Cubic IrAgCuAl from first principles

This crystal was built from RuAgCuAl (F-43m; itself made from Cu3Al by substitution) by replacing Ru by Ir.

Structure relaxed by PBEsol in the program Quantum ESPRESSO. Relaxed separately: the machine-learned potential MACE-MPA-0 and optB86b-vdW (VASP).

Computing times, on virtual CPUs of a shared server
Method | k-points | One run
PBEsol (Quantum ESPRESSO) | 11×11×11 | 4 min on 1 CPU
optB86b-vdW (VASP) | 11×11×11 | not given
MACE-MPA-0 | n/a | under 1 s on 1 CPU
One run is the wall time to compute the 4-atom cell from scratch, at fixed geometry with those k-points, plus any analysis of its bands, orbitals and charges, which differs between methods.

A machine-learned potential finds that this structure, once disturbed, distorts and gains at least 116 meV per atom. The density of states is a broadened average over interpolated bands, and can be 20% or more from the value at the Fermi level itself. The Fermi velocity is from interpolated bands, which at times puts it 10 to 20% too low.

data_IrAgCuAl
_symmetry_space_group_name_H-M 'F-43m'
_symmetry_Int_Tables_number 216
_cell_length_a 6.089
_cell_length_b 6.089
_cell_length_c 6.089
_cell_angle_alpha 90
_cell_angle_beta 90
_cell_angle_gamma 90
loop_
_atom_site_label
_atom_site_fract_x
_atom_site_fract_y
_atom_site_fract_z
Al1 0 0 0
Cu1 0.25 0.25 0.25
Ir1 0 0 0.5
Ag1 0.25 0.25 0.75

At 0 K, MACE-MPA-0 finds it unstable against strain. In PBEsol it is unstable against its elements.

Formation energy (eV/atom): PBEsol gives 0.062, MACE-MPA-0 gives 0.089
Volume per atom (Å³): PBEsol gives 14.11, MACE-MPA-0 gives 14.68, optB86b-vdW gives 14.45
Density of states at E_F (states/eV per atom): PBEsol gives 0.44, optB86b-vdW gives 0.44
Mean Fermi velocity (10⁵ m/s): PBEsol gives 7.2, optB86b-vdW gives 7.1

It has no band gap in PBEsol.